W3SnS6Se2 (Pm)

The starting structure is that of WS2 (P6_3/mmc), with 1/4 of the W replaced by Sn and 1/4 of the S replaced by Se in one ordered arrangement.

Method
VASP relaxed the cell in PBE+D3(BJ), with PBE PAW potentials (S, Se, Sn_d, W_sv), a 450 eV cutoff, Gaussian smearing of 0.1 eV.

Computing times, on virtual CPUs of a shared server
Method | k-points | One run
PBE+D3(BJ) (VASP) | 6×11×3 | 4.7 min on 2 CPUs
One run is the wall time to compute the 12-atom cell from scratch, at fixed geometry with those k-points, plus any analysis of its bands, orbitals and charges, which differs between methods.

A machine-learned potential finds that this structure, once disturbed, distorts and gains at least 18 meV per atom. The density of states is a broadened average over interpolated bands, and can be 20% or more from the value at the Fermi level itself. The formation energy's elemental references include the S8 molecule. The k-mesh alone can make changes of about 3% in the density of states, so its trend here is hardly resolved.

Structure
data_W3SnS6Se2
_symmetry_space_group_name_H-M 'Pm'
_symmetry_Int_Tables_number 6
_cell_length_a 5.867
_cell_length_b 3.267
_cell_length_c 12.136
_cell_angle_alpha 90
_cell_angle_beta 90.23
_cell_angle_gamma 90
loop_
_atom_site_label
_atom_site_fract_x
_atom_site_fract_y
_atom_site_fract_z
S1 0.1656 0.5 0.3738
S2 0.8586 0.5 0.8762
S3 0.1633 0.5 0.1232
S4 0.8628 0.5 0.6146
S5 0.6633 0 0.126
S6 0.3089 0 0.6191
Se1 0.6652 0 0.3872
Se2 0.3156 0 0.8904
Sn1 0.6639 0 0.7437
W1 0.1671 0.5 0.7482
W2 0.8369 0.5 0.2489
W3 0.3288 0 0.2487

Properties
Property | PBE+D3(BJ)
Formation energy (eV/atom) | −0.534
Volume per atom (Å³) | 19.39
Density of states within 0.4 eV of E_F (states/eV per atom) | 0.19

It has no band gap in PBE+D3(BJ), and the states at the Fermi level are mainly W d and S p.